Relaxed structures: La2Cu2Au3

Hydrostatic pressure was applied to La2Cu2Au3. The atoms and the lattice relaxed at each pressure.

La2Cu2Au3 (C2/m), relaxed in SG4 (VASP):
{"group": "C2/m", "cell": {"a": 10.028, "b": 4.156, "c": 7.237, "beta": 111.29}, "sites": [["Au", "2a", 0, 0, 0], ["Au", "4i", 0.1282, 0, 0.4353], ["Cu", "4i", 0.1494, 0.5, 0.2096], ["La", "4i", 0.1325, 0.5, 0.764]]}

La2Cu2Au3 (C2/m), relaxed in LDA (Quantum ESPRESSO):
{"group": "C2/m", "cell": {"a": 9.941, "b": 4.105, "c": 7.177, "beta": 111.23}, "sites": [["Au", "2a", 0, 0, 0], ["Au", "4i", 0.1283, 0, 0.4355], ["Cu", "4i", 0.1504, 0.5, 0.2102], ["La", "4i", 0.1325, 0.5, 0.7657]]}

La2Cu2Au3 (C2/m), at 1 GPa, relaxed in r2SCAN (VASP):
{"group": "C2/m", "cell": {"a": 10.154, "b": 4.167, "c": 7.315, "beta": 110.81}, "sites": [["Au", "2a", 0, 0, 0], ["Au", "4i", 0.1281, 0, 0.4348], ["Cu", "4i", 0.1508, 0.5, 0.2089], ["La", "4i", 0.1325, 0.5, 0.7634]]}

La2Cu2Au3 (C2/m), at 1 GPa, relaxed in PBEsol (VASP):
{"group": "C2/m", "cell": {"a": 10.0, "b": 4.142, "c": 7.22, "beta": 111.14}, "sites": [["Au", "2a", 0, 0, 0], ["Au", "4i", 0.128, 0, 0.4355], ["Cu", "4i", 0.1505, 0.5, 0.2094], ["La", "4i", 0.1323, 0.5, 0.7646]]}

La2Cu2Au3 (C2/m), at 1 GPa, relaxed in SG4 (VASP):
{"group": "C2/m", "cell": {"a": 9.988, "b": 4.145, "c": 7.214, "beta": 111.32}, "sites": [["Au", "2a", 0, 0, 0], ["Au", "4i", 0.1282, 0, 0.4355], ["Cu", "4i", 0.1497, 0.5, 0.2095], ["La", "4i", 0.1325, 0.5, 0.7644]]}

La2Cu2Au3 (C2/m), at 2 GPa, relaxed in r2SCAN (VASP):
{"group": "C2/m", "cell": {"a": 10.112, "b": 4.156, "c": 7.292, "beta": 110.85}, "sites": [["Au", "2a", 0, 0, 0], ["Au", "4i", 0.1282, 0, 0.4351], ["Cu", "4i", 0.1511, 0.5, 0.2089], ["La", "4i", 0.1324, 0.5, 0.764]]}

La2Cu2Au3 (C2/m), at 2 GPa, relaxed in PBEsol (VASP):
{"group": "C2/m", "cell": {"a": 9.963, "b": 4.131, "c": 7.198, "beta": 111.17}, "sites": [["Au", "2a", 0, 0, 0], ["Au", "4i", 0.128, 0, 0.4357], ["Cu", "4i", 0.1507, 0.5, 0.2093], ["La", "4i", 0.1323, 0.5, 0.7651]]}

La2Cu2Au3 (C2/m), at 2 GPa, relaxed in SG4 (VASP):
{"group": "C2/m", "cell": {"a": 9.95, "b": 4.134, "c": 7.192, "beta": 111.34}, "sites": [["Au", "2a", 0, 0, 0], ["Au", "4i", 0.1282, 0, 0.4356], ["Cu", "4i", 0.1499, 0.5, 0.2093], ["La", "4i", 0.1325, 0.5, 0.7649]]}

La2Cu2Au3 (C2/m), at 3 GPa, relaxed in r2SCAN (VASP):
{"group": "C2/m", "cell": {"a": 10.073, "b": 4.147, "c": 7.267, "beta": 110.88}, "sites": [["Au", "2a", 0, 0, 0], ["Au", "4i", 0.1282, 0, 0.4353], ["Cu", "4i", 0.1514, 0.5, 0.209], ["La", "4i", 0.1324, 0.5, 0.7645]]}

La2Cu2Au3 (C2/m), at 3 GPa, relaxed in PBEsol (VASP):
{"group": "C2/m", "cell": {"a": 9.928, "b": 4.121, "c": 7.178, "beta": 111.19}, "sites": [["Au", "2a", 0, 0, 0], ["Au", "4i", 0.128, 0, 0.4358], ["Cu", "4i", 0.1509, 0.5, 0.2091], ["La", "4i", 0.1324, 0.5, 0.7656]]}

La2Cu2Au3 (C2/m), at 3 GPa, relaxed in SG4 (VASP):
{"group": "C2/m", "cell": {"a": 9.915, "b": 4.124, "c": 7.171, "beta": 111.35}, "sites": [["Au", "2a", 0, 0, 0], ["Au", "4i", 0.1281, 0, 0.4358], ["Cu", "4i", 0.1501, 0.5, 0.2092], ["La", "4i", 0.1325, 0.5, 0.7654]]}

La2Cu2Au3 (C2/m), at 3 GPa, relaxed in LDA (Quantum ESPRESSO):
{"group": "C2/m", "cell": {"a": 9.84, "b": 4.077, "c": 7.118, "beta": 111.32}, "sites": [["Au", "2a", 0, 0, 0], ["Au", "4i", 0.1281, 0, 0.4361], ["Cu", "4i", 0.1508, 0.5, 0.2097], ["La", "4i", 0.1326, 0.5, 0.767]]}
